Relaxed structures from a DFT study of Ba on Hf's site in HfO2 (Pca21)

They can include metastable forms and reference structures, such as a clean host or a free molecule. Learned potentials proposed many of the starting structures, and made any amorphous part.

A periodic cell (BaHf31O64, charge -2), relaxed in r2SCAN:
96
Lattice="10.4923 0 0 5.2462 -10.0601 0 5.2462 0 -10.1175" pbc="T T T"
Hf 15.898 -8.875 -10.115
Ba 10.539 -8.779 -10.103
Hf 15.91 -3.845 -10.096
Hf 13.234 -1.216 -10.083
O 11.875 -5.263 -8.874
O 14.533 -4.868 -8.856
O 9.244 -4.833 -8.867
O 11.828 -0.221 -8.866
O 14.524 -9.871 -8.85
O 17.131 -5.227 -8.835
O 6.741 -0.314 -8.703
O 14.321 -0.009 -8.684
O 8.628 -7.255 -8.366
O 16.464 -7.901 -8.286
O 13.837 -7.235 -8.33
O 5.938 -2.896 -8.266
O 11.201 -2.888 -8.307
O 13.836 -2.313 -8.317
O 8.603 -2.209 -8.292
O 11.274 -7.868 -7.848
Hf 18.181 -8.928 -7.596
Hf 15.564 -6.217 -7.597
Hf 7.692 -3.859 -7.592
Hf 12.928 -3.909 -7.588
Hf 5.075 -1.197 -7.555
Hf 10.309 -1.194 -7.61
Hf 12.957 -8.918 -7.525
Hf 10.295 -6.194 -7.544
O 11.716 -0.206 -6.353
O 14.354 -9.901 -6.313
O 9.092 -9.847 -6.257
O 6.452 -5.23 -6.328
O 11.701 -5.237 -6.301
O 14.329 -4.857 -6.341
O 9.072 -4.839 -6.323
O 6.454 -0.221 -6.249
O 7.177 -7.892 -5.781
O 15.043 -7.202 -5.788
O 7.166 -2.86 -5.779
O 12.418 -2.872 -5.764
O 4.532 -2.179 -5.765
O 9.794 -2.184 -5.781
O 9.795 -7.162 -5.713
O 12.5 -7.974 -5.587
Hf 15.922 -8.896 -5.068
Hf 5.426 -3.855 -5.078
Hf 10.671 -8.877 -5.05
Hf 8.046 -6.212 -5.046
Hf 13.29 -6.213 -5.041
Hf 10.662 -3.852 -5.048
Hf 8.047 -1.179 -5.039
Hf 13.287 -1.168 -5.048
O 11.897 -0.161 -3.861
O 9.301 -9.878 -3.779
O 14.545 -9.86 -3.808
O 6.676 -5.182 -3.825
O 11.901 -5.218 -3.788
O 9.286 -4.833 -3.799
O 14.513 -4.813 -3.838
O 6.665 -0.205 -3.761
O 5.951 -7.863 -3.268
O 8.609 -7.197 -3.287
O 13.821 -7.183 -3.257
O 5.938 -2.847 -3.262
O 11.177 -2.848 -3.252
O 8.583 -2.2 -3.288
O 11.178 -7.898 -3.204
O 3.314 -2.143 -3.234
Hf 5.074 -6.142 -2.587
Hf 7.722 -8.895 -2.545
Hf 12.929 -8.885 -2.538
Hf 10.326 -6.195 -2.532
Hf 7.693 -3.852 -2.542
Hf 12.923 -3.815 -2.529
Hf 5.083 -1.156 -2.504
Hf 10.319 -1.165 -2.506
O 1.391 -0.365 -1.399
O 8.887 -0.032 -1.388
O 9.114 -9.811 -1.254
O 6.463 -5.162 -1.304
O 11.719 -5.202 -1.275
O 9.093 -4.811 -1.284
O 3.834 -4.598 -1.303
O 6.397 -0.158 -1.252
O 7.375 -7.754 -0.903
O 4.436 -6.81 -0.865
O 12.473 -7.908 -0.694
O 9.899 -7.123 -0.686
O 1.914 -2.882 -0.656
O 7.137 -2.858 -0.748
O 9.798 -2.18 -0.694
O 4.559 -2.107 -0.676
Hf 8.077 -6.175 -0.019
Hf 13.266 -6.131 -0.037
Hf 5.383 -3.86 -0.024
Hf 2.784 -1.146 -0.002

A periodic cell (BaHf31O64), relaxed in r2SCAN:
96
Lattice="10.4923 0 0 5.2462 -10.0601 0 5.2462 0 -10.1175" pbc="T T T"
Hf 15.998 -8.855 -10.081
Ba 10.349 -8.991 -10.042
O 17.757 -9.903 -8.995
O 11.842 -5.232 -8.867
O 17.095 -5.23 -8.878
O 9.236 -4.767 -8.885
O 14.474 -4.817 -8.873
O 14.747 -9.961 -8.82
O 6.856 -0.282 -8.695
O 11.323 -2.732 -8.472
O 13.777 -7.253 -8.351
O 8.607 -7.142 -8.404
O 13.931 -2.067 -8.357
O 16.46 -7.858 -8.252
O 5.94 -2.902 -8.294
O 8.607 -2.236 -8.278
O 11.241 -7.85 -7.982
Hf 15.527 -6.186 -7.618
Hf 10.245 -6.042 -7.57
Hf 7.654 -3.875 -7.615
Hf 12.97 -3.818 -7.649
Hf 13.061 -8.957 -7.519
O 10.251 -8.874 -7.454
Hf 10.284 -1.296 -7.489
Hf 18.235 -8.717 -7.445
Hf 5.206 -1.288 -7.38
O 11.706 -5.195 -6.355
O 14.305 -4.844 -6.362
O 11.629 -0.137 -6.418
O 3.699 -0.021 -6.383
O 14.308 -9.952 -6.285
O 6.446 -5.27 -6.346
O 9.072 -4.814 -6.339
O 6.518 -0.3 -6.171
O 12.357 -2.833 -5.881
O 14.993 -7.232 -5.846
O 9.742 -7.142 -5.75
O 7.127 -2.894 -5.811
O 12.432 -7.96 -5.711
O 7.141 -7.886 -5.677
O 4.528 -2.245 -5.734
O 9.756 -2.225 -5.743
Hf 10.635 -8.887 -5.118
Hf 15.86 -8.908 -5.06
Hf 13.268 -6.225 -5.078
Hf 8.039 -6.198 -5.017
Hf 5.409 -3.923 -5.049
Hf 10.663 -3.898 -5.032
Hf 8.006 -1.232 -4.986
Hf 13.206 -1.204 -5.043
O 9.244 -9.875 -3.851
O 11.842 -0.198 -3.874
O 14.502 -9.899 -3.821
O 6.638 -5.231 -3.826
O 11.89 -5.23 -3.823
O 9.274 -4.867 -3.809
O 14.489 -4.863 -3.838
O 6.614 -0.223 -3.74
O 11.147 -7.907 -3.3
O 13.799 -7.235 -3.319
O 5.928 -2.871 -3.277
O 11.189 -2.865 -3.291
O 8.572 -2.251 -3.264
O 3.294 -2.17 -3.265
O 5.9 -7.924 -3.245
O 8.554 -7.198 -3.235
Hf 12.888 -8.898 -2.572
Hf 5.039 -6.223 -2.569
Hf 7.672 -3.913 -2.57
Hf 7.664 -8.918 -2.511
Hf 10.307 -6.248 -2.529
Hf 12.919 -3.838 -2.541
Hf 5.039 -1.157 -2.546
Hf 10.31 -1.19 -2.543
O 1.351 -0.401 -1.388
O 8.824 -0.085 -1.44
O 9.095 -9.826 -1.256
O 6.44 -5.225 -1.314
O 11.687 -5.201 -1.31
O 9.066 -4.854 -1.292
O 3.811 -4.696 -1.318
O 6.35 -0.229 -1.211
O 7.23 -7.839 -0.824
O 12.42 -7.844 -0.818
O 4.44 -6.926 -0.832
O 7.107 -2.939 -0.809
O 4.523 -2.17 -0.751
O 9.846 -7.173 -0.678
O 1.911 -2.901 -0.67
O 9.778 -2.189 -0.711
Hf 8.013 -6.23 -0.052
Hf 13.255 -6.129 -0.083
Hf 5.364 -3.88 -0.088
Hf 7.941 -1.335 -0.089
Hf 10.653 -3.868 -0.02
Hf 2.816 -1.173 -0.021

A periodic cell (BaHf31O64, atomic moments summing to 1.7 μB), relaxed in r2SCAN:
96
Lattice="10.4923 0 0 5.2462 -10.0601 0 5.2462 0 -10.1175" pbc="T T T"
Hf 15.913 -8.947 -10.107
Hf 18.399 -6.152 -10.06
Hf 13.326 -6.061 -10.07
Hf 10.644 -3.871 -10.105
Hf 15.907 -3.822 -10.097
Hf 13.25 -1.212 -10.099
O 14.523 -9.876 -8.867
O 11.873 -5.239 -8.85
O 11.838 -0.221 -8.87
O 19.603 -10.014 -8.754
O 17.102 -5.208 -8.81
O 9.22 -4.819 -8.844
O 14.532 -4.843 -8.844
O 6.713 -0.259 -8.765
O 8.615 -7.249 -8.358
O 16.466 -7.882 -8.318
O 13.838 -7.197 -8.299
O 5.948 -2.866 -8.288
O 11.192 -2.883 -8.305
O 13.826 -2.266 -8.3
O 8.586 -2.182 -8.297
O 11.266 -7.852 -7.868
Hf 18.182 -8.929 -7.599
Hf 15.56 -6.221 -7.557
Hf 12.929 -3.869 -7.554
Hf 7.696 -3.836 -7.575
Hf 5.081 -1.167 -7.587
Hf 10.303 -1.19 -7.604
Hf 12.952 -8.896 -7.542
Hf 10.291 -6.182 -7.528
O 11.718 -0.204 -6.363
O 14.362 -9.879 -6.325
O 9.098 -9.842 -6.291
O 6.457 -5.219 -6.321
O 11.699 -5.23 -6.292
O 14.325 -4.854 -6.327
O 9.071 -4.832 -6.309
O 6.471 -0.215 -6.283
O 7.166 -7.898 -5.777
O 7.164 -2.854 -5.771
O 12.405 -2.871 -5.759
O 4.539 -2.167 -5.785
O 9.789 -2.178 -5.784
O 9.791 -7.16 -5.706
O 15.059 -7.187 -5.737
O 12.502 -7.971 -5.588
Hf 10.678 -8.879 -5.075
Hf 15.915 -8.914 -5.075
Hf 8.042 -6.219 -5.058
Hf 5.421 -3.836 -5.091
Hf 8.047 -1.169 -5.054
Hf 13.296 -1.177 -5.084
Hf 13.282 -6.215 -5.032
Hf 10.648 -3.849 -5.05
O 11.899 -0.178 -3.879
O 9.295 -9.892 -3.805
O 14.534 -9.859 -3.818
O 6.66 -5.206 -3.825
O 11.89 -5.227 -3.776
O 9.27 -4.839 -3.797
O 14.511 -4.808 -3.825
O 6.648 -0.217 -3.78
O 8.585 -7.21 -3.273
O 5.944 -2.876 -3.255
O 3.314 -2.167 -3.255
O 8.586 -2.199 -3.286
O 5.965 -7.904 -3.178
O 11.171 -7.904 -3.21
O 13.85 -7.182 -3.215
O 11.185 -2.867 -3.237
Hf 5.125 -6.141 -2.672
Hf 7.766 -8.968 -2.608
Hf 12.92 -8.897 -2.57
Hf 10.31 -6.196 -2.571
Hf 7.699 -3.848 -2.541
Hf 12.906 -3.821 -2.539
Hf 5.085 -1.188 -2.525
Hf 10.313 -1.162 -2.516
O 14.153 -10.057 -1.393
O 1.393 -0.352 -1.405
O 9.131 -9.857 -1.278
O 6.487 -5.208 -1.299
O 3.826 -4.754 -1.254
O 9.105 -4.81 -1.271
O 6.414 -0.198 -1.26
O 11.671 -5.248 -1.246
O 7.536 -7.814 -0.816
O 4.483 -6.652 -0.777
O 12.459 -7.91 -0.697
O 9.79 -7.193 -0.705
O 1.937 -2.921 -0.681
O 7.152 -2.886 -0.725
O 4.535 -2.183 -0.717
O 9.806 -2.166 -0.703
Ba 5.314 -8.69 -0.031
Hf 2.777 -1.154 -0.011

A periodic cell (BaHf31O64, charge -1, atomic moments summing to 0.9 μB), relaxed in r2SCAN:
96
Lattice="10.4923 0 0 5.2462 -10.0601 0 5.2462 0 -10.1175" pbc="T T T"
Hf 18.416 -6.145 -10.079
Hf 10.657 -3.872 -10.116
Hf 15.895 -3.842 -10.098
Hf 13.241 -1.215 -10.096
O 14.525 -9.875 -8.869
O 11.883 -5.267 -8.878
O 11.833 -0.225 -8.871
O 17.116 -5.216 -8.817
O 14.538 -4.869 -8.848
O 9.233 -4.823 -8.848
O 6.706 -0.27 -8.758
O 19.58 -10.054 -8.718
O 8.629 -7.256 -8.366
O 16.475 -7.892 -8.304
O 13.842 -7.236 -8.32
O 5.948 -2.88 -8.285
O 11.199 -2.894 -8.308
O 13.834 -2.303 -8.319
O 8.586 -2.183 -8.297
O 11.267 -7.863 -7.863
Hf 18.183 -8.938 -7.599
Hf 15.559 -6.224 -7.578
Hf 12.938 -3.906 -7.58
Hf 7.699 -3.843 -7.584
Hf 5.071 -1.19 -7.576
Hf 10.309 -1.194 -7.617
Hf 12.949 -8.916 -7.542
Hf 10.301 -6.186 -7.533
O 11.72 -0.213 -6.361
O 9.096 -9.851 -6.275
O 14.363 -9.894 -6.329
O 6.456 -5.224 -6.33
O 11.706 -5.241 -6.298
O 14.326 -4.864 -6.327
O 9.076 -4.839 -6.316
O 6.464 -0.225 -6.279
O 7.175 -7.898 -5.786
O 15.053 -7.199 -5.762
O 7.169 -2.862 -5.778
O 12.417 -2.876 -5.766
O 4.533 -2.178 -5.78
O 9.796 -2.186 -5.79
O 9.8 -7.169 -5.713
O 12.508 -7.98 -5.587
Hf 10.674 -8.889 -5.063
Hf 15.924 -8.914 -5.08
Hf 8.058 -6.223 -5.056
Hf 10.661 -3.855 -5.052
Hf 5.429 -3.843 -5.089
Hf 8.052 -1.177 -5.055
Hf 13.29 -1.174 -5.059
Hf 13.291 -6.225 -5.029
O 11.897 -0.171 -3.863
O 9.302 -9.888 -3.788
O 14.539 -9.86 -3.822
O 6.68 -5.197 -3.836
O 11.908 -5.226 -3.781
O 9.287 -4.84 -3.797
O 14.525 -4.813 -3.822
O 6.658 -0.221 -3.782
O 8.603 -7.207 -3.284
O 5.948 -2.862 -3.268
O 8.595 -2.199 -3.298
O 5.952 -7.885 -3.25
O 11.185 -7.906 -3.21
O 13.852 -7.182 -3.209
O 11.189 -2.864 -3.247
O 3.318 -2.164 -3.248
Hf 5.144 -6.139 -2.673
Hf 12.926 -8.905 -2.566
Hf 7.733 -8.913 -2.541
Hf 10.323 -6.208 -2.536
Hf 7.708 -3.849 -2.545
Hf 12.909 -3.821 -2.536
Hf 5.084 -1.175 -2.517
Hf 10.321 -1.163 -2.513
O 1.376 -0.36 -1.392
O 8.896 -0.028 -1.402
O 9.117 -9.845 -1.261
O 6.472 -5.162 -1.327
O 11.704 -5.215 -1.263
O 9.096 -4.821 -1.278
O 3.825 -4.727 -1.256
O 6.402 -0.17 -1.262
O 7.375 -7.766 -0.893
O 4.51 -6.659 -0.778
O 12.527 -7.92 -0.695
O 9.908 -7.145 -0.691
O 1.934 -2.911 -0.68
O 7.146 -2.866 -0.743
O 4.538 -2.175 -0.714
O 9.803 -2.184 -0.705
Hf 10.656 -8.893 0
Ba 5.267 -8.735 -0.017
Hf 8.092 -6.185 -0.015
Hf 2.774 -1.149 -0.013

A periodic cell (BaHf63O128, charge -2), relaxed in r2SCAN:
192
Lattice="0 10.0601 10.1175 0 10.0601 -10.1175 -10.4923 10.0601 0" pbc="T T T"
O -6.456 15.272 -8.855
O -3.861 14.927 -8.828
O -1.418 10.059 -8.679
O -8.987 19.814 -8.695
O -1.868 12.874 -8.355
O -7.118 17.901 -8.294
Hf -2.804 11.203 -7.584
Hf -5.413 13.92 -7.59
Hf -8.036 16.258 -7.587
Hf -0.166 8.863 -7.546
O -4.04 14.903 -6.313
O -6.654 15.275 -6.325
O -1.403 10.279 -6.25
O -9.283 19.904 -6.24
O -0.715 7.886 -5.753
O -3.32 12.234 -5.762
O -5.936 12.912 -5.8
O -8.567 17.26 -5.769
O -3.333 17.269 -5.772
O -5.956 17.945 -5.755
O -0.707 12.973 -5.668
O -8.482 22.221 -5.561
Hf -5.067 11.241 -5.052
Hf -7.676 13.909 -5.061
Hf -10.309 16.265 -5.071
Hf -2.447 8.898 -5.037
Hf -2.461 13.915 -5.026
Hf -5.076 16.272 -5.048
Hf -7.709 18.948 -5.028
Hf -10.311 21.311 -5.039
O -1.231 5.243 -3.834
O -3.826 9.885 -3.794
O -6.44 10.233 -3.802
O -1.198 10.263 -3.761
O -9.055 14.93 -3.824
O -3.836 14.912 -3.786
O -6.45 15.29 -3.793
O -1.207 15.276 -3.783
O -3.834 19.925 -3.791
O -6.457 20.32 -3.778
O -9.074 24.97 -3.769
O -9.083 19.926 -3.749
O -7.104 12.901 -3.318
O -9.8 17.271 -3.252
O -1.899 17.902 -3.296
O -1.923 7.923 -3.224
O -4.527 12.237 -3.246
O -1.937 12.939 -3.201
O -4.545 17.27 -3.239
O -7.177 17.961 -3.227
O -9.81 22.288 -3.183
O -7.164 23.013 -3.186
Hf -0.182 3.909 -2.597
Hf -2.818 6.246 -2.544
Hf -5.415 8.906 -2.514
Hf -0.163 8.901 -2.505
Hf -8.017 11.224 -2.546
Hf -2.785 11.235 -2.513
Hf -5.407 13.917 -2.525
Hf -0.174 13.925 -2.508
Hf -8.051 16.27 -2.525
Hf -2.792 16.26 -2.529
Hf -5.433 18.95 -2.512
Hf -8.051 21.308 -2.519
O -1.617 20.086 -1.377
O -1.431 5.476 -1.283
O -4.019 9.88 -1.266
O -6.59 10.302 -1.259
O -1.408 10.272 -1.251
O -4.021 14.902 -1.268
O -9.288 14.964 -1.302
O -6.647 15.301 -1.274
O -1.416 15.285 -1.26
O -9.287 19.951 -1.251
O -4.131 19.962 -1.257
O -6.697 20.31 -1.256
O -9.285 24.954 -1.252
O -0.839 3.233 -0.882
O -8.364 12.374 -0.91
O -3.368 7.249 -0.72
O -5.965 7.899 -0.731
O -0.678 7.962 -0.66
O -3.301 12.218 -0.698
O -0.697 12.93 -0.696
O -5.85 12.986 -0.682
O -3.349 17.247 -0.736
O -8.588 17.282 -0.719
O -5.961 17.946 -0.7
O -0.683 17.93 -0.689
O -8.567 22.295 -0.691
O -3.307 22.29 -0.708
O -5.937 22.994 -0.706
O -8.543 27.262 -0.642
Hf -2.478 3.936 -0.022
Hf -5.088 6.233 0.017
Hf -7.703 8.909 0.006
Hf -2.448 8.903 0.008
Hf -5.069 11.247 0.009
Ba -10.441 11.354 0.03
Hf -7.669 13.947 -0.007
Hf -2.447 13.914 0.006
Hf -10.349 16.267 -0.012
Hf -5.077 16.255 0.001
Hf -2.499 18.895 0.05
Hf -7.712 18.951 0.006
Hf -10.323 21.299 0.009
Hf -5.091 21.3 0.014
Hf -7.693 23.983 0.006
Hf -10.318 26.317 0.034
O -1.252 5.244 1.268
O -3.827 9.877 1.269
O -6.431 10.236 1.272
O -1.21 10.26 1.273
O -9.109 14.873 1.259
O -3.845 14.887 1.261
O -1.202 15.226 1.259
O -6.46 15.299 1.279
O -9.091 19.925 1.262
O -3.917 19.905 1.263
O -6.485 20.317 1.271
O -9.069 24.937 1.275
O -4.531 7.216 1.813
O -1.929 7.901 1.825
O -4.541 12.227 1.841
O -7.159 12.897 1.795
O -1.925 12.907 1.823
O -9.794 17.249 1.828
O -4.547 17.258 1.808
O -1.889 17.805 1.797
O -7.181 17.946 1.823
O -9.788 22.282 1.819
O -4.527 22.296 1.818
O -7.156 22.974 1.81
O -9.795 27.278 1.86
O -9.723 12.255 2.3
Hf -2.803 6.214 2.542
Hf -5.423 8.884 2.54
Hf -0.174 8.884 2.524
Hf -2.798 11.227 2.539
Hf -5.441 13.903 2.534
Hf -0.169 13.905 2.536
Hf -2.808 16.225 2.545
Hf -8.06 16.252 2.537
Hf -5.439 18.941 2.527
Hf -8.046 21.291 2.53
Hf -0.201 3.878 2.6
Hf -8.031 11.214 2.61
O -1.429 5.229 3.814
O -4.035 9.865 3.801
O -6.641 10.227 3.824
O -1.412 10.242 3.792
O -9.279 14.905 3.825
O -4.058 14.887 3.801
O -6.67 15.273 3.799
O -1.415 15.268 3.782
O -9.285 19.934 3.769
O -4.037 19.927 3.796
O -6.661 20.309 3.796
O -9.286 24.955 3.791
O -0.697 7.883 4.332
O -3.334 12.22 4.347
O -5.95 12.914 4.346
O -0.708 12.919 4.338
O -8.577 17.263 4.349
O -5.954 17.943 4.335
O -8.57 22.298 4.328
O -3.325 17.259 4.355
Hf -2.437 8.883 5.07
Hf -5.075 11.226 5.064
Hf -7.692 13.92 5.104
Hf -2.463 13.908 5.053
Hf -10.319 16.274 5.09
Hf -5.081 16.265 5.058
Hf -7.7 18.947 5.062
Hf -10.319 21.288 5.059
O -1.198 10.248 6.312
O -3.842 14.905 6.324
O -6.45 15.288 6.331
O -9.085 19.954 6.262
O -1.932 12.905 6.814
O -4.564 12.237 6.868
O -9.784 17.258 6.89
O -4.562 17.287 6.854
O -7.171 17.952 6.873
O -9.786 22.312 6.859
Hf -0.172 8.883 7.619
Hf -2.823 11.23 7.587
Hf -5.416 13.928 7.6
Hf -8.042 16.281 7.628
O -9.092 19.749 8.735
O -4.037 14.93 8.859
O -6.648 15.285 8.856

A periodic cell (BaHf63O128, atomic moments summing to 1.7 μB), relaxed in r2SCAN:
192
Lattice="0 10.0601 10.1175 0 10.0601 -10.1175 -10.4923 10.0601 0" pbc="T T T"
O -6.471 15.276 -8.853
O -3.886 14.939 -8.802
O -1.383 10.113 -8.742
O -9.021 19.869 -8.744
O -1.883 12.884 -8.35
O -7.142 17.919 -8.298
Hf -0.171 8.89 -7.575
Hf -2.808 11.199 -7.594
Hf -5.431 13.924 -7.577
Hf -8.049 16.265 -7.589
O -1.411 10.278 -6.28
O -4.053 14.912 -6.303
O -6.664 15.282 -6.327
O -9.286 19.917 -6.266
O -0.72 7.899 -5.766
O -3.332 12.235 -5.776
O -5.949 12.917 -5.794
O -8.575 17.265 -5.767
O -3.346 17.279 -5.763
O -5.967 17.956 -5.759
O -0.723 12.968 -5.676
O -8.502 22.232 -5.58
Hf -5.064 11.243 -5.064
Hf -7.685 13.912 -5.076
Hf -10.318 16.289 -5.087
Hf -5.085 16.285 -5.051
Hf -2.453 8.897 -5.049
Hf -2.477 13.913 -5.022
Hf -7.718 18.962 -5.039
Hf -10.321 21.31 -5.043
O -1.235 5.26 -3.825
O -3.84 9.879 -3.796
O -6.448 10.235 -3.81
O -1.217 10.257 -3.774
O -9.074 14.916 -3.825
O -3.857 14.909 -3.779
O -6.472 15.295 -3.803
O -1.224 15.273 -3.77
O -9.099 19.923 -3.761
O -3.843 19.92 -3.798
O -6.468 20.323 -3.783
O -9.085 24.972 -3.769
O -4.542 12.237 -3.253
O -7.124 12.906 -3.313
O -1.907 17.906 -3.292
O -1.933 7.905 -3.233
O -1.952 12.93 -3.204
O -9.803 17.26 -3.246
O -4.558 17.265 -3.231
O -7.185 17.967 -3.229
O -9.823 22.283 -3.187
O -7.174 23.006 -3.189
Hf -0.136 3.928 -2.676
Hf -7.972 11.173 -2.596
Hf -5.42 13.939 -2.576
Hf -2.84 6.239 -2.549
Hf -5.417 8.888 -2.526
Hf -0.176 8.897 -2.52
Hf -2.799 11.228 -2.518
Hf -0.187 13.918 -2.504
Hf -8.051 16.285 -2.53
Hf -2.801 16.265 -2.527
Hf -5.441 18.954 -2.515
Hf -8.063 21.305 -2.521
O -1.595 20.117 -1.378
O -4.01 9.84 -1.264
O -6.578 10.27 -1.279
O -1.419 10.252 -1.253
O -9.254 14.93 -1.295
O -4.058 14.866 -1.252
O -6.631 15.312 -1.275
O -1.437 15.277 -1.252
O -9.3 19.93 -1.251
O -4.121 19.965 -1.264
O -6.702 20.312 -1.259
O -1.419 5.341 -1.248
O -9.302 24.955 -1.25
O -0.775 3.424 -0.783
O -8.175 12.332 -0.828
O -3.339 7.198 -0.717
O -5.961 7.894 -0.732
O -0.706 7.891 -0.698
O -3.369 12.227 -0.705
O -5.962 12.918 -0.712
O -0.726 12.912 -0.699
O -3.345 17.244 -0.733
O -8.583 17.261 -0.705
O -0.692 17.936 -0.697
O -5.962 17.957 -0.696
O -8.581 22.291 -0.693
O -3.256 22.285 -0.703
O -5.936 22.989 -0.702
O -8.554 27.273 -0.654
Hf -5.112 6.234 0.019
Hf -7.718 8.908 0.003
Hf -2.448 8.883 0.007
Hf -5.056 11.168 0.02
Ba -10.424 11.43 -0.03
Hf -2.462 13.914 0.017
Hf -7.667 14.07 0.05
Hf -10.332 16.261 0.025
Hf -5.062 16.277 0.003
Hf -2.491 18.914 0.033
Hf -7.716 18.953 0.005
Hf -10.327 21.294 0.01
Hf -5.099 21.293 0.012
Hf -7.706 23.979 0.009
Hf -10.329 26.319 0.031
Hf -2.587 3.916 0.068
O -1.275 5.262 1.294
O -3.838 9.872 1.259
O -6.448 10.239 1.269
O -1.219 10.253 1.264
O -9.114 14.904 1.279
O -3.848 14.893 1.272
O -1.214 15.239 1.266
O -6.458 15.314 1.277
O -9.093 19.929 1.265
O -3.909 19.913 1.261
O -6.484 20.322 1.265
O -9.083 24.943 1.274
O -4.543 7.223 1.812
O -1.934 7.912 1.829
O -4.552 12.227 1.82
O -7.165 12.939 1.818
O -1.929 12.909 1.836
O -9.801 17.263 1.824
O -4.549 17.264 1.812
O -1.904 17.851 1.807
O -7.188 17.958 1.833
O -9.798 22.283 1.826
O -4.521 22.319 1.793
O -7.168 22.98 1.821
O -9.801 27.297 1.848
O -9.732 12.289 2.254
Hf -5.437 8.884 2.547
Hf -0.181 8.895 2.53
Hf -2.806 11.23 2.538
Hf -5.435 13.9 2.549
Hf -0.174 13.912 2.541
Hf -2.807 16.241 2.545
Hf -5.437 18.946 2.524
Hf -8.052 21.294 2.533
Hf -0.219 3.893 2.622
Hf -2.809 6.236 2.561
Hf -8.042 11.243 2.599
Hf -8.063 16.283 2.572
O -1.447 5.235 3.836
O -4.038 9.873 3.792
O -6.649 10.243 3.816
O -1.407 10.261 3.791
O -9.293 14.918 3.832
O -4.051 14.888 3.81
O -6.67 15.281 3.802
O -1.421 15.271 3.79
O -9.289 19.937 3.771
O -4.037 19.928 3.789
O -6.66 20.312 3.791
O -9.29 24.964 3.79
O -0.707 7.888 4.333
O -5.957 17.942 4.336
O -3.329 12.225 4.352
O -5.948 12.921 4.356
O -0.695 12.936 4.379
O -8.59 17.269 4.354
O -3.333 17.258 4.359
O -8.582 22.293 4.35
Hf -7.698 18.943 5.049
Hf -2.441 8.891 5.066
Hf -5.083 11.226 5.064
Hf -7.701 13.922 5.105
Hf -2.465 13.91 5.062
Hf -10.341 16.274 5.104
Hf -5.087 16.257 5.054
Hf -10.326 21.282 5.058
O -1.203 10.251 6.309
O -3.841 14.899 6.335
O -6.456 15.286 6.332
O -9.08 19.956 6.253
O -4.554 12.237 6.873
O -1.896 12.917 6.864
O -9.79 17.263 6.89
O -4.553 17.26 6.869
O -7.168 17.951 6.866
O -9.775 22.289 6.955
Hf -0.174 8.887 7.623
Hf -2.824 11.222 7.568
Hf -5.43 13.921 7.601
Hf -8.05 16.277 7.624
O -9.095 19.788 8.73
O -4.057 14.915 8.877
O -6.666 15.278 8.859
